Relaxed structures: SrPdCuAsSb

Films of SrPdCuAsSb with (100) faces were cut to different thicknesses. Each has the bulk's composition, and bare surfaces. Indices refer to the conventional cell of the ordered crystal (P4/nmm). The in-plane lattice was held at the bulk's, and all atoms relaxed.

SrPdCuAsSb (P4/nmm), relaxed in r2SCAN (VASP):
{"group": "P4/nmm", "origin": 2, "cell": {"a": 4.565, "c": 10.13}, "sites": [["As", "2b", 0.25, 0.75, 0.5], ["Cu", "2c", 0.25, 0.25, 0.3966], ["Pd", "2a", 0.25, 0.75, 0], ["Sb", "2c", 0.25, 0.25, 0.1381], ["Sr", "2c", 0.25, 0.25, 0.7364]]}

SrPdCuAsSb (P4/nmm), relaxed in PBEsol (VASP):
{"group": "P4/nmm", "origin": 2, "cell": {"a": 4.512, "c": 10.077}, "sites": [["As", "2b", 0.25, 0.75, 0.5], ["Cu", "2c", 0.25, 0.25, 0.3951], ["Pd", "2a", 0.25, 0.75, 0], ["Sb", "2c", 0.25, 0.25, 0.1389], ["Sr", "2c", 0.25, 0.25, 0.7372]]}

The (100) surface of SrPdCuAsSb (P4/nmm), 4.5 Å film, relaxed in r2SCAN (VASP):
10
Lattice="4.5653 0 0 0 10.1297 0 0 0 15.2559" pbc="T T F"
Sb 0 1.411 6.316
As 2.283 5.022 6.254
Sr 0 7.324 6.618
Cu 0 4.093 6.705
Pd 2.283 0.252 6.874
Pd 0 9.878 8.382
Sr 2.283 2.805 8.638
Cu 2.283 6.037 8.551
Sb 2.283 8.719 8.94
As 0 5.108 9.002

The (100) surface of SrPdCuAsSb (P4/nmm), 4.5 Å film, relaxed in PBEsol (VASP):
10
Lattice="4.5117 0 0 0 10.077 0 0 0 15.2559" pbc="T T F"
Sb 0 1.428 6.323
As 2.256 4.984 6.285
Sr 0 7.288 6.628
Cu 0 4.063 6.696
Pd 2.256 0.254 6.886
Pd 0 9.823 8.37
Sr 2.256 2.789 8.627
Cu 2.256 6.014 8.56
Sb 2.256 8.649 8.932
As 0 5.093 8.971

The (100) surface of SrPdCuAsSb (P4/nmm), 6.8 Å film, relaxed in r2SCAN (VASP):
15
Lattice="4.5653 0 0 0 10.1297 0 0 0 17.5117" pbc="T T F"
Sb 0 1.347 6.327
As 2.283 5.085 6.444
Sr 0 7.424 6.506
Cu 0 3.979 6.621
Pd 2.283 0.157 6.754
Pd 0 0.004 8.756
Sr 2.283 2.677 8.756
As 0 5.115 8.756
Cu 2.283 6.016 8.756
Sb 2.283 8.665 8.756
Pd 2.283 0.157 10.757
Cu 0 3.979 10.891
Sr 0 7.424 11.006
As 2.283 5.085 11.068
Sb 0 1.347 11.185

The (100) surface of SrPdCuAsSb (P4/nmm), 6.8 Å film, relaxed in PBEsol (VASP):
15
Lattice="4.5117 0 0 0 10.077 0 0 0 17.5117" pbc="T T F"
Sb 0 1.357 6.357
As 2.256 5.046 6.474
Sr 0 7.385 6.54
Cu 0 3.958 6.623
Pd 2.256 0.154 6.779
Pd 0 0.011 8.756
Sr 2.256 2.658 8.756
As 0 5.085 8.756
Cu 2.256 6.001 8.756
Sb 2.256 8.6 8.756
Pd 2.256 0.154 10.733
Cu 0 3.958 10.889
As 2.256 5.046 11.038
Sr 0 7.385 10.971
Sb 0 1.357 11.154

The (100) surface of SrPdCuAsSb (P4/nmm), 9.0 Å film, relaxed in r2SCAN (VASP):
20
Lattice="4.5653 0 0 0 10.1297 0 0 0 19.7676" pbc="T T F"
Sb 0 1.423 6.25
As 2.283 5.158 6.34
Sr 0 7.402 6.538
Cu 0 4.081 6.621
Pd 2.283 0.205 6.746
Pd 0 10.102 8.506
Sr 2.283 2.726 8.614
Cu 2.283 6.111 8.621
As 0 5.096 8.887
Sb 2.283 8.779 8.892
Sb 0 1.35 10.876
As 2.283 5.033 10.881
Cu 0 4.019 11.147
Sr 0 7.404 11.153
Pd 2.283 0.028 11.262
Pd 0 9.925 13.022
Cu 2.283 6.049 13.147
Sr 2.283 2.728 13.23
As 0 4.972 13.427
Sb 2.283 8.706 13.518

The (100) surface of SrPdCuAsSb (P4/nmm), 9.0 Å film, relaxed in PBEsol (VASP):
20
Lattice="4.5117 0 0 0 10.077 0 0 0 19.7676" pbc="T T F"
Sb 0 1.436 6.273
As 2.256 5.114 6.392
Cu 0 4.053 6.642
Sr 0 7.378 6.593
Pd 2.256 0.204 6.769
Pd 0 10.064 8.513
Sr 2.256 2.701 8.643
Cu 2.256 6.107 8.651
As 0 5.071 8.881
Sb 2.256 8.733 8.909
Sb 0 1.344 10.858
As 2.256 5.006 10.886
Cu 0 3.97 11.117
Sr 0 7.376 11.124
Pd 2.256 0.013 11.255
Pd 0 9.873 12.998
Cu 2.256 6.024 13.125
Sr 2.256 2.699 13.175
As 0 4.963 13.375
Sb 2.256 8.641 13.495
